Relaxed structures: Mg5In

Films of Mg5In with (10-10) faces were cut to different thicknesses. Each has the bulk's composition, and bare surfaces. Indices refer to the conventional cell of the ordered crystal (P-62m). On the hexagonal axes of the simpler crystal in which Mg and In aren't told apart, (10-10) is of the type {11-20}. The in-plane lattice was held at the bulk's, and all atoms relaxed.

The (10-10) surface of Mg5In (P-62m), 4.8 Å film, relaxed in PBEsol (VASP):
6
Lattice="5.5287 0 0 0 5.0619 0 0 0 16.1919" pbc="T T F"
Mg 1.822 0 6.53
Mg 0.005 2.531 6.499
Mg 4.576 0 8.096
In 2.828 2.531 8.096
Mg 1.822 0 9.662
Mg 0.005 2.531 9.693

The (10-10) surface of Mg5In (P-62m), 9.6 Å film, relaxed in PBEsol (VASP):
12
Lattice="5.5287 0 0 0 5.0619 0 0 0 20.9797" pbc="T T F"
Mg 0.023 2.531 6.514
Mg 1.783 0 6.572
Mg 4.564 0 8.066
In 2.804 2.531 8.072
Mg 1.853 0 9.697
Mg 0.03 2.531 9.702
Mg 4.617 0 11.282
Mg 2.795 2.531 11.277
Mg 1.8 0 12.914
In 0.039 2.531 12.908
Mg 4.547 0 14.408
Mg 2.788 2.531 14.465

The (10-10) surface of Mg5In (P-62m), 14.4 Å film, relaxed in PBEsol (VASP):
18
Lattice="5.5287 0 0 0 5.0619 0 0 0 25.7675" pbc="T T F"
Mg 5.517 2.531 6.53
Mg 1.764 0 6.594
In 2.796 2.531 8.05
Mg 4.561 0 8.071
Mg 1.859 0 9.704
Mg 0.018 2.531 9.697
Mg 4.628 0 11.308
Mg 2.795 2.531 11.29
Mg 1.849 0 12.884
In 0.032 2.531 12.884
Mg 4.628 0 14.46
Mg 2.795 2.531 14.477
Mg 1.859 0 16.063
Mg 0.018 2.531 16.071
Mg 4.561 0 17.696
In 2.796 2.531 17.718
Mg 1.764 0 19.173
Mg 5.517 2.531 19.238

The (10-10) surface of Mg5In (P-62m), 19.2 Å film, relaxed in PBEsol (VASP):
24
Lattice="5.5287 0 0 0 5.0619 0 0 0 30.5553" pbc="T T F"
Mg 0.003 2.531 6.542
Mg 1.777 0 6.595
In 2.805 2.531 8.044
Mg 4.561 0 8.082
Mg 1.854 0 9.704
Mg 0.02 2.531 9.701
Mg 4.61 0 11.305
Mg 2.782 2.531 11.284
Mg 1.832 0 12.886
In 0.012 2.531 12.878
Mg 4.619 0 14.464
Mg 2.768 2.531 14.481
Mg 1.855 0 16.091
Mg 0.004 2.531 16.074
Mg 4.596 0 17.669
In 2.777 2.531 17.677
Mg 1.846 0 19.251
Mg 0.018 2.531 19.271
Mg 4.618 0 20.852
Mg 2.785 2.531 20.854
Mg 1.797 0 22.473
In 0.04 2.531 22.511
Mg 4.541 0 23.96
Mg 2.767 2.531 24.013
